Trigonal NbPt2S2Se4 from first principles

This crystal was modelled from HfPt2S2Se4 (P3m1; itself made from PtSe2 by substitution) by replacing Hf by Nb.

Method
We optimised the atoms and lattice with plane-wave r2SCAN+D3(BJ) in our DFT code, keeping the symmetry. We then ran the hybrid HSE06+D3(BJ) (VASP) on the result. For comparison we relaxed it with rVV10 (our DFT code).

Computing times, on virtual CPUs of a shared AMD EPYC server
Method | k-points | One run
r2SCAN+D3(BJ) (our DFT code) | 9×9×2 | 77 s on 1 CPU
rVV10 (our DFT code) | 9×9×2 | 36 s on 1 CPU
MVS (VASP) | 9×9×2 | not given
r2SCAN+rVV10 (VASP) | 9×9×2 | not given
HSE06+D3(BJ) (VASP) | 8×8×2 | not given
PBEsol+DMFT (w2dynamics) | 12×12×2 | not given
One run is the wall time to compute the 9-atom cell from scratch, at fixed geometry with those k-points, plus any analysis of its bands, orbitals and charges, which differs between methods. HSE06+D3(BJ) (VASP) takes its exact exchange from every second k-point along each axis. DMFT's k-points and times are for primitive cells, which can have fewer atoms, and one run covers its bands and all the iterations of its loop.

The formation energy's elemental references include the S8 molecule. HSE06+D3(BJ) tends to make a metal's bands too wide and its moments too large, so a GGA is often nearer to measurement. The density of states is a broadened average over interpolated bands, and can be 20% or more from the value at the Fermi level itself.

Properties
Property | r2SCAN+D3(BJ) | HSE06+D3(BJ) | rVV10
Formation energy (eV/atom) | −0.643 | n/a | −0.534
Volume per atom (Å³) | 21.15 | n/a | 21.84
Bulk modulus (GPa) | n/a | n/a | 45
Density of states at E_F (states/eV per atom) | 0.29 | 0.16 | 0.35
Shear modulus (GPa) | n/a | n/a | 25

It has no band gap in r2SCAN+D3(BJ), and the states at the Fermi level are mainly Nb d. It has none in HSE06+D3(BJ) either. Dynamical mean-field theory (PBEsol+DMFT in w2dynamics; U = 3 eV and J = 0.48 eV on Nb d; a static U of 3 eV on S p and 3 eV on Se p) describes the paramagnet at 600 K. Such results depend on U and J, and some true Mott insulators stay metals. The paramagnet is a Fermi liquid. It has a mass enhancement of 1.2 and no large unscreened d moment.

Stability
At 0 K, r2SCAN+D3(BJ) finds no imaginary vibration at the zone centre.

Structure
{"space_group": "P3m1 (No. 156)", "abc_angstrom": [3.595, 3.595, 17.01], "angles": [90, 90, 120], "sites": [["S", "1c", 0.6667, 0.3333, 0.572], ["S", "1b", 0.3333, 0.6667, 0.4112], ["Se", "1c", 0.6667, 0.3333, 0.2599], ["Se", "1b", 0.3333, 0.6667, 0.085], ["Se", "1c", 0.6667, 0.3333, 0.9238], ["Se", "1b", 0.3333, 0.6667, 0.7497], ["Nb", "1a", 0, 0, 0.6546], ["Pt", "1a", 0, 0, 0.0044], ["Pt", "1a", 0, 0, 0.3393]]}